Relaxed structures: Si3CGe2

In Si3CGe2, every Si atom was replaced by Sn or Pb. Each began in the structure of Si3CGe2, and the atoms and the lattice relaxed within its symmetry.

Sn3CGe2 (P3m1), relaxed in LDA (GPAW):
{"group": "P3m1", "cell": {"a": 4.018, "c": 10.026}, "sites": [["C", "1a", 0, 0, 0.2486], ["Ge", "1b", "1/3", "2/3", 0.5669], ["Ge", "1c", "2/3", "1/3", 0.9273], ["Sn", "1a", 0, 0, 0.0318], ["Sn", "1b", "1/3", "2/3", 0.3058], ["Sn", "1c", "2/3", "1/3", 0.6696]]}

Pb3CGe2 (P3m1), relaxed in LDA (GPAW):
{"group": "P3m1", "cell": {"a": 4.154, "c": 10.455}, "sites": [["C", "1a", 0, 0, 0.2484], ["Ge", "1b", "1/3", "2/3", 0.5668], ["Ge", "1c", "2/3", "1/3", 0.9257], ["Pb", "1a", 0, 0, 0.0325], ["Pb", "1b", "1/3", "2/3", 0.3062], ["Pb", "1c", "2/3", "1/3", 0.6705]]}
